ZrVMoGe2 (Pmc21)

This crystal was modelled from Ti2MoGe2 (P4/mbm) by replacing Ti by V, then replacing 50% of the V by Zr in an ordered pattern.

Our DFT code relaxed the cell in r2SCAN, with our DFT code's soft PAW datasets, plane waves to 500 eV, Gaussian smearing of 0.1 eV. A copy was also relaxed with the hybrid HSE06 (our DFT code) and PBEsol (our DFT code).

Computing times, on virtual CPUs of a shared AMD EPYC server
Method | k-points | One run
r2SCAN (our DFT code) | 5×5×10 | 1.7 min on 1 CPU
PBEsol (our DFT code) | 5×5×10 | 67 s on 1 CPU
LAK (VASP) | 5×5×10 | not given
HSE06 (our DFT code) | 5×5×10 | 72 s on 8 CPUs
One run is the wall time to compute the 10-atom cell from scratch, at fixed geometry with those k-points, plus any analysis of its bands, orbitals and charges, which differs between methods.

HSE06 tends to make a metal's bands too wide and its moments too large, so a GGA is often nearer to measurement. The density of states is a broadened average over interpolated bands, and can be 20% or more from the value at the Fermi level itself.

The crystal is orthorhombic (Pmc21). Its primitive cell in fractional coordinates:
a, b, c = 6.662, 6.75, 3.603 Å; α, β, γ = 90°, 90°, 90°
Zr 0.167 0.6683 0
Zr 0.333 0.1683 0
V 0.8176 0.3421 0
V 0.6824 0.8421 0
Ge 0.3895 0.8612 0.5
Ge 0.6508 0.1353 0.5
Ge 0.1105 0.3612 0.5
Ge 0.8492 0.6353 0.5
Mo 0.0016 0.993 0.5
Mo 0.4984 0.493 0.5

Formation energy (eV/atom): r2SCAN gives −0.392, HSE06 gives −0.417, PBEsol gives −0.422
Volume per atom (Å³): r2SCAN gives 16.20, HSE06 gives 15.99, PBEsol gives 15.86
Bulk modulus (GPa): r2SCAN gives 171, HSE06 gives 175, PBEsol gives 175
Density of states within 0.4 eV of E_F (states/eV per atom): r2SCAN gives 0.69, HSE06 gives 0.50, PBEsol gives 0.76
Shear modulus (GPa): r2SCAN gives 91, HSE06 gives 94, PBEsol gives 94
Debye temperature from elasticity (K): r2SCAN gives 446, HSE06 gives 452, PBEsol gives 450

It has no band gap in r2SCAN, and the states at the Fermi level are mainly V d and Mo d. It has none in HSE06 either. TM in the program VASP has no result, as its relaxation didn't settle in 14 steps.

At 0 K, PBEsol finds no imaginary vibration at the zone centre. Its r2SCAN energy of mixing from V2MoGe2 and Zr2MoGe2 in the P4/mbm structure is +68 meV/atom.